Crystal record: Y4BiTe2S (Imma)

This crystal was derived from Y4BiTe3 (I4/mmm) by rearranging the Te and Bi atoms into a pattern of space group Cmmm, then replacing 33.3% of the Te by S in an ordered pattern.

r2SCAN: meta-GGA DFT (VASP), gave the structure
PBEsol: plane-wave DFT (GPAW), relaxed for itself
SevenNet-0: machine-learned potential, relaxed for itself

Computing times, on virtual CPUs of a shared Intel Xeon server
Method | k-points | One run
r2SCAN (VASP) | 5×5×5 | not given
r2SCAN (GPAW) | 5×5×5 | 54 min on 8 CPUs
PBEsol (GPAW) | 5×5×5 | 6.5 min on 8 CPUs
OFR2 (VASP) | 5×5×5 | not given
SevenNet-0 | n/a | under 1 s on 1 CPU
One run is the wall time to compute the 16-atom cell from scratch, at fixed geometry with those k-points, plus any analysis of its bands, orbitals and charges, which differs between methods.

A machine-learned potential finds that this structure, once disturbed, distorts and gains at least 10 meV per atom. The formation energy's elemental references include the S8 molecule. The density of states is a broadened average over interpolated bands, and can be 20% or more from the value at the Fermi level itself.

The crystal is orthorhombic (Imma). Its primitive cell in extended XYZ format, in Å:
16
Lattice="6.082 -6.082 0 0.0038 -6.0783 6.0782 0.0038 -6.0783 -6.0782" pbc="T T T"
Y 0.006 -9.117 0.01
Y 3.047 -12.158 0.01
Y 3.043 -6.08 -0.01
Y 0.002 -3.039 -0.01
Y 3.051 -9.113 -3.039
Y 0.017 -6.065 -3.039
Y 3.039 -9.125 3.039
Y 6.072 -12.174 3.039
S 3.045 -9.119 0
S 3.041 -3.041 0
Te 0.004 -6.078 0
Te 0 0 0
Te 0.002 -3.039 -3.039
Te 3.043 -6.08 -3.039
Bi 0.002 -3.039 3.039
Bi 3.043 -6.08 3.039

Method | Formation energy (eV/atom) | Volume per atom (Å³) | Density of states within 0.4 eV of E_F (states/eV per atom)
r2SCAN | −1.527 | 28.07 | 0.47
PBEsol | −1.374 | 26.88 | 0.46
SevenNet-0 | −1.338 | 28.09 | n/a

It has no band gap in r2SCAN, and the states at the Fermi level are mainly Y d.

At 0 K, SevenNet-0 finds it unstable, with imaginary vibration at the zone centre (down to 79i cm⁻¹).